Ag2SnTiTe4 (Fmm2)

Ag2SnTiTe4 was derived from Ag2SnGeTe4 (Fmm2) by replacing Ge by Ti.

Method
Structure relaxed by PBEsol in our DFT code. Also run on that structure: the hybrid HSE06 (our DFT code). Relaxed separately: the machine-learned potential PET-OMat-S and r2SCAN (VASP).

Computing times, on virtual CPUs of a shared AMD EPYC server
Method | k-points | One run
PBEsol (our DFT code) | 7×7×7 | 2.7 min on 1 CPU
r2SCAN (VASP) | 7×7×7 | not given
HSE06 (our DFT code) | 7×7×7 | 3 min on 16 CPUs
PET-OMat-S | n/a | under 1 s on 1 CPU
One run is the wall time to compute the 8-atom cell from scratch, at fixed geometry with those k-points, plus any analysis of its bands, orbitals and charges, which differs between methods.

Spin-orbit coupling is left out of the properties listed below, though the crystal holds Te.

Structure
Orthorhombic, Fmm2 (No. 42), with a = 8.851 Å, b = 9.566 Å, c = 12.208 Å
Ti 4a (0, 0, 0.7687)
Ag 8b (1/4, 1/4, 0.0036)
Sn 4a (0, 0, 0.2357)
Te 8c (0, 0.291, 0.1358), 8d (0.255, 0, 0.3920)

Ti has 4 Te at 2.58 to 2.64 Å; Ag has 4 Te at 2.75 to 2.77 Å; Sn has 4 Te at 2.95 to 3.04 Å.

Stability
At 0 K, PBEsol finds no imaginary vibration at the zone centre.

Properties
Property | Method and value
Band gap (eV) | PBEsol gives 0.08, HSE06 gives 0.48, r2SCAN gives 0.36
Formation energy (eV/atom) | PBEsol gives −0.180, PET-OMat-S gives −0.275, r2SCAN gives −0.306
Volume per atom (Å³) | PBEsol gives 32.30, PET-OMat-S gives 34.61, r2SCAN gives 33.49
Bulk modulus (GPa) | PBEsol gives 32, PET-OMat-S gives 29
Harmonic-mean electron mass (m_e) | HSE06 gives 1.097
Harmonic-mean hole mass (m_e) | HSE06 gives 0.22, r2SCAN gives 0.24
Shear modulus (GPa) | PBEsol gives 5, PET-OMat-S gives 5
Debye temperature from elasticity (K) | PBEsol gives 101, PET-OMat-S gives 95
Highest TO phonon at Γ (cm⁻¹) | PBEsol gives 273, PET-OMat-S gives 261

Local-orbital vdW-DF2 in the program SIESTA disagrees on the volume per atom, giving 37.34 Å³.